Relaxed structures: ZrNiGe

Films of ZrNiGe with (001) faces were cut to different thicknesses. Each has the bulk's composition, and bare surfaces. The in-plane lattice was held at the bulk's, and all atoms relaxed.

The (001) surface of ZrNiGe (Pnma), 3.6 Å film, relaxed in r2SCAN:
6
Lattice="6.559 0 0 0 3.8791 0 0 0 15.7715" pbc="T T F"
Ge 5.195 0.97 6.846
Zr 3.159 2.909 6.785
Ni 0.886 0.97 7.808
Ni 5.672 2.909 7.963
Ge 1.364 2.909 8.926
Zr 3.4 0.97 8.986

The (001) surface of ZrNiGe (Pnma), 3.6 Å film, relaxed in PBEsol:
6
Lattice="6.5016 0 0 0 3.851 0 0 0 15.7715" pbc="T T F"
Ge 5.159 0.963 6.823
Zr 3.09 2.888 6.805
Ni 0.887 0.963 7.798
Ni 5.615 2.888 7.974
Ge 1.343 2.888 8.948
Zr 3.412 0.963 8.967

The (001) surface of ZrNiGe (Pnma), 3.6 Å film, relaxed in r2SCAN+rVV10:
6
Lattice="6.5381 0 0 0 3.8687 0 0 0 15.7715" pbc="T T F"
Ge 5.181 0.967 6.836
Zr 3.134 2.902 6.785
Ni 0.884 0.967 7.809
Ni 5.654 2.902 7.963
Ge 1.357 2.902 8.936
Zr 3.404 0.967 8.986

The (001) surface of ZrNiGe (Pnma), 7.3 Å film, relaxed in r2SCAN:
12
Lattice="6.559 0 0 0 3.8791 0 0 0 19.4192" pbc="T T F"
Zr 3.264 2.909 6.683
Ge 5.186 0.97 6.939
Ni 0.907 0.97 7.568
Ni 5.547 2.909 8.32
Ge 1.424 2.909 8.747
Zr 3.348 0.97 9.174
Zr 0.069 0.97 10.246
Ge 4.703 2.909 10.672
Ni 2.268 2.909 11.099
Ni 4.187 0.97 11.851
Ge 1.906 0.97 12.48
Zr 6.544 2.909 12.736

The (001) surface of ZrNiGe (Pnma), 7.3 Å film, relaxed in PBEsol:
12
Lattice="6.5016 0 0 0 3.851 0 0 0 19.4192" pbc="T T F"
Zr 3.2 2.888 6.705
Ge 5.146 0.963 6.938
Ni 0.926 0.963 7.561
Ni 5.502 2.888 8.319
Ge 1.405 2.888 8.777
Zr 3.326 0.963 9.165
Zr 0.076 0.963 10.255
Ge 4.656 2.888 10.642
Ni 2.251 2.888 11.1
Ni 4.177 0.963 11.859
Ge 1.895 0.963 12.481
Zr 6.45 2.888 12.714

The (001) surface of ZrNiGe (Pnma), 7.3 Å film, relaxed in r2SCAN+rVV10:
12
Lattice="6.5381 0 0 0 3.8687 0 0 0 19.4192" pbc="T T F"
Zr 3.236 2.902 6.68
Ge 5.174 0.967 6.939
Ni 0.916 0.967 7.563
Ni 5.529 2.902 8.323
Ge 1.417 2.902 8.755
Zr 3.342 0.967 9.17
Zr 0.073 0.967 10.249
Ge 4.686 2.902 10.664
Ni 2.26 2.902 11.096
Ni 4.185 0.967 11.856
Ge 1.905 0.967 12.48
Zr 6.505 2.902 12.739

The (001) surface of ZrNiGe (Pnma), 10.9 Å film, relaxed in r2SCAN:
18
Lattice="6.559 0 0 0 3.8791 0 0 0 23.0669" pbc="T T F"
Zr 3.268 2.909 6.653
Ge 5.169 0.97 6.914
Ni 0.908 0.97 7.559
Ni 5.57 2.909 8.3
Ge 1.476 2.909 8.73
Zr 3.412 0.97 9.216
Zr 0.071 0.97 10.162
Ge 4.778 2.909 10.711
Ni 2.358 2.909 11.065
Ni 4.201 0.97 12.002
Ge 1.781 0.97 12.356
Zr 6.487 2.909 12.905
Zr 3.147 2.909 13.851
Ge 5.083 0.97 14.337
Ni 0.989 0.97 14.767
Ni 5.651 2.909 15.508
Ge 1.39 2.909 16.153
Zr 3.291 0.97 16.414

The (001) surface of ZrNiGe (Pnma), 10.9 Å film, relaxed in PBEsol:
18
Lattice="6.5016 0 0 0 3.851 0 0 0 23.0669" pbc="T T F"
Zr 3.203 2.888 6.681
Ge 5.127 0.963 6.921
Ni 0.922 0.963 7.561
Ni 5.521 2.888 8.314
Ge 1.455 2.888 8.763
Zr 3.387 0.963 9.214
Zr 0.077 0.963 10.18
Ge 4.732 2.888 10.7
Ni 2.329 2.888 11.074
Ni 4.172 0.963 11.993
Ge 1.769 0.963 12.367
Zr 6.424 2.888 12.887
Zr 3.115 2.888 13.853
Ge 5.047 0.963 14.304
Ni 0.98 0.963 14.753
Ni 5.579 2.888 15.506
Ge 1.374 2.888 16.146
Zr 3.299 0.963 16.386

The (001) surface of ZrNiGe (Pnma), 10.9 Å film, relaxed in r2SCAN+rVV10:
18
Lattice="6.5381 0 0 0 3.8687 0 0 0 23.0669" pbc="T T F"
Zr 3.24 2.902 6.654
Ge 5.157 0.967 6.922
Ni 0.917 0.967 7.555
Ni 5.551 2.902 8.311
Ge 1.469 2.902 8.74
Zr 3.403 0.967 9.219
Zr 0.073 0.967 10.167
Ge 4.761 2.902 10.711
Ni 2.349 2.902 11.067
Ni 4.189 0.967 12
Ge 1.777 0.967 12.355
Zr 6.465 2.902 12.9
Zr 3.135 2.902 13.848
Ge 5.069 0.967 14.327
Ni 0.987 0.967 14.756
Ni 5.621 2.902 15.511
Ge 1.381 2.902 16.145
Zr 3.298 0.967 16.413

The (001) surface of ZrNiGe (Pnma), 14.6 Å film, relaxed in r2SCAN:
24
Lattice="6.559 0 0 0 3.8791 0 0 0 26.7147" pbc="T T F"
Zr 3.265 2.909 6.64
Ge 5.161 0.97 6.908
Ni 0.902 0.97 7.546
Ni 5.568 2.909 8.295
Ge 1.474 2.909 8.718
Zr 3.406 0.97 9.211
Zr 0.071 0.97 10.143
Ge 4.781 2.909 10.698
Ni 2.35 2.909 11.052
Ni 4.179 0.97 11.978
Ge 1.754 0.97 12.348
Zr 6.444 2.909 12.921
Zr 3.164 2.909 13.793
Ge 5.034 0.97 14.367
Ni 0.9 0.97 14.736
Ni 5.629 2.909 15.663
Ge 1.501 2.909 16.016
Zr 3.35 0.97 16.571
Zr 0.126 0.97 17.504
Ge 4.754 2.909 17.997
Ni 2.288 2.909 18.42
Ni 4.182 0.97 19.169
Ge 1.881 0.97 19.807
Zr 6.545 2.909 20.074

The (001) surface of ZrNiGe (Pnma), 14.6 Å film, relaxed in PBEsol:
24
Lattice="6.5016 0 0 0 3.851 0 0 0 26.7147" pbc="T T F"
Zr 3.203 2.888 6.679
Ge 5.118 0.963 6.922
Ni 0.913 0.963 7.563
Ni 5.522 2.888 8.316
Ge 1.456 2.888 8.761
Zr 3.382 0.963 9.218
Zr 0.077 0.963 10.169
Ge 4.736 2.888 10.697
Ni 2.324 2.888 11.07
Ni 4.154 0.963 11.983
Ge 1.744 0.963 12.362
Zr 6.382 2.888 12.912
Zr 3.131 2.888 13.803
Ge 4.995 0.963 14.352
Ni 0.903 0.963 14.732
Ni 5.575 2.888 15.644
Ge 1.485 2.888 16.018
Zr 3.327 0.963 16.546
Zr 0.131 0.963 17.497
Ge 4.707 2.888 17.953
Ni 2.271 2.888 18.398
Ni 4.164 0.963 19.152
Ge 1.867 0.963 19.792
Zr 6.454 2.888 20.036

The (001) surface of ZrNiGe (Pnma), 14.6 Å film, relaxed in r2SCAN+rVV10:
24
Lattice="6.5381 0 0 0 3.8687 0 0 0 26.7147" pbc="T T F"
Zr 3.237 2.902 6.647
Ge 5.146 0.967 6.919
Ni 0.907 0.967 7.553
Ni 5.55 2.902 8.31
Ge 1.468 2.902 8.735
Zr 3.398 0.967 9.218
Zr 0.072 0.967 10.154
Ge 4.764 2.902 10.704
Ni 2.341 2.902 11.059
Ni 4.171 0.967 11.982
Ge 1.752 0.967 12.351
Zr 6.424 2.902 12.921
Zr 3.155 2.902 13.794
Ge 5.021 0.967 14.363
Ni 0.902 0.967 14.732
Ni 5.61 2.902 15.656
Ge 1.495 2.902 16.01
Zr 3.341 0.967 16.56
Zr 0.129 0.967 17.497
Ge 4.737 2.902 17.98
Ni 2.281 2.902 18.404
Ni 4.176 0.967 19.162
Ge 1.877 0.967 19.796
Zr 6.506 2.902 20.068
